Crystal record: HfZrTiNi (I4/mmm)

HfZrTiNi was built from Hf2TiNi (P4/mmm) by replacing 50% of the Hf by Zr in an ordered pattern.

Method
The geometry is from r2SCAN (VASP, 450 eV cutoff) under symmetry constraints. Values from PBEsol (Quantum ESPRESSO) and the machine-learned potential PET-OMat-S follow a separate relaxation.

Computing times, on virtual CPUs of a shared Intel Xeon server
Method | k-points | One run
r2SCAN (VASP) | 9×9×9 | not given
r2SCAN (GPAW) | 9×9×9 | 54 min on 8 CPUs
PBEsol (Quantum ESPRESSO) | 9×9×9 | not given
MS1 (VASP) | 9×9×9 | not given
LAK (VASP) | 9×9×9 | not given
PET-OMat-S | n/a | under 1 s on 1 CPU
One run is the wall time to compute the 8-atom cell from scratch, at fixed geometry with those k-points, plus any analysis of its bands, orbitals and charges, which differs between methods.

The properties listed below are for a state with no moment on Ni. The density of states is a broadened average over interpolated bands, and can be 20% or more from the value at the Fermi level itself. The k-mesh alone can make changes of about 3% in the density of states, so its trend here is hardly resolved.

Structure
data_HfZrTiNi
_symmetry_space_group_name_H-M 'I4/mmm'
_symmetry_Int_Tables_number 139
_cell_length_a 4.447
_cell_length_b 4.447
_cell_length_c 14.424
_cell_angle_alpha 90
_cell_angle_beta 90
_cell_angle_gamma 90
loop_
_atom_site_label
_atom_site_fract_x
_atom_site_fract_y
_atom_site_fract_z
Ti1 0 0.5 0
Ni1 0 0.5 0.25
Zr1 0 0 0.1369
Hf1 0 0 0.362

Properties
Property | r2SCAN | PBEsol | PET-OMat-S
Formation energy (eV/atom) | −0.171 | −0.195 | −0.198
Volume per atom (Å³) | 17.83 | 17.38 | 17.96
Bulk modulus (GPa) | n/a | n/a | 116
Density of states within 0.4 eV of E_F (states/eV per atom) | 1.06 | 1.06 | n/a

It has no band gap in r2SCAN, and the states at the Fermi level are mainly Ti d, Zr d and Ni d.

Stability
At 0 K, PET-OMat-S finds it unstable, with imaginary vibration in a supercell of 32 atoms (down to 34i cm⁻¹).